Relaxed structures: MgZnS2

Biaxial strain was applied to MgZnS2 in the (0001) plane. Positive strain is tensile. The atoms and the rest of the lattice relaxed, so that the only stress is the imposed one.

MgZnS2 (P3m1), -1.2% biaxial strain in the (0001) plane, relaxed in r2SCAN (VASP):
{"group": "P3m1", "cell": {"a": 3.859, "c": 6.433}, "sites": [["Mg", "1a", 0, 0, 0.9964], ["S", "1a", 0, 0, 0.6153], ["S", "1b", "1/3", "2/3", 0.1329], ["Zn", "1b", "1/3", "2/3", 0.4953]]}

MgZnS2 (P3m1), -1.2% biaxial strain in the (0001) plane, relaxed in PBEsol (Quantum ESPRESSO):
{"group": "P3m1", "cell": {"a": 3.842, "c": 6.419}, "sites": [["Mg", "1a", 0, 0, 0.9957], ["S", "1a", 0, 0, 0.6139], ["S", "1b", "1/3", "2/3", 0.1348], ["Zn", "1b", "1/3", "2/3", 0.4955]]}

MgZnS2 (P3m1), +1.2% biaxial strain in the (0001) plane, relaxed in r2SCAN (VASP):
{"group": "P3m1", "cell": {"a": 3.953, "c": 6.32}, "sites": [["Mg", "1a", 0, 0, 0.0015], ["S", "1a", 0, 0, 0.6122], ["S", "1b", "1/3", "2/3", 0.1281], ["Zn", "1b", "1/3", "2/3", 0.4982]]}

MgZnS2 (P3m1), +1.2% biaxial strain in the (0001) plane, relaxed in PBEsol (Quantum ESPRESSO):
{"group": "P3m1", "cell": {"a": 3.935, "c": 6.298}, "sites": [["Mg", "1a", 0, 0, 0.0008], ["S", "1a", 0, 0, 0.6105], ["S", "1b", "1/3", "2/3", 0.1298], ["Zn", "1b", "1/3", "2/3", 0.4989]]}

MgZnS2 (P3m1), +2.4% biaxial strain in the (0001) plane, relaxed in r2SCAN (VASP):
{"group": "P3m1", "cell": {"a": 4.0, "c": 6.264}, "sites": [["Mg", "1a", 0, 0, 0.0041], ["S", "1a", 0, 0, 0.6107], ["S", "1b", "1/3", "2/3", 0.1258], ["Zn", "1b", "1/3", "2/3", 0.4994]]}

MgZnS2 (P3m1), +2.4% biaxial strain in the (0001) plane, relaxed in PBEsol (Quantum ESPRESSO):
{"group": "P3m1", "cell": {"a": 3.982, "c": 6.235}, "sites": [["Mg", "1a", 0, 0, 0.0036], ["S", "1a", 0, 0, 0.6088], ["S", "1b", "1/3", "2/3", 0.1271], ["Zn", "1b", "1/3", "2/3", 0.5005]]}

MgZnS2 (P3m1), +2.4% biaxial strain in the (0001) plane, other dimensions held, relaxed in r2SCAN (VASP):
{"group": "P3m1", "cell": {"a": 4.0, "c": 6.378}, "sites": [["Mg", "1a", 0, 0, 0.002], ["S", "1a", 0, 0, 0.6121], ["S", "1b", "1/3", "2/3", 0.128], ["Zn", "1b", "1/3", "2/3", 0.4978]]}

MgZnS2 (P3m1), +2.4% biaxial strain in the (0001) plane, other dimensions held, relaxed in PBEsol (Quantum ESPRESSO):
{"group": "P3m1", "cell": {"a": 3.982, "c": 6.359}, "sites": [["Mg", "1a", 0, 0, 0.0014], ["S", "1a", 0, 0, 0.6104], ["S", "1b", "1/3", "2/3", 0.1297], ["Zn", "1b", "1/3", "2/3", 0.4983]]}
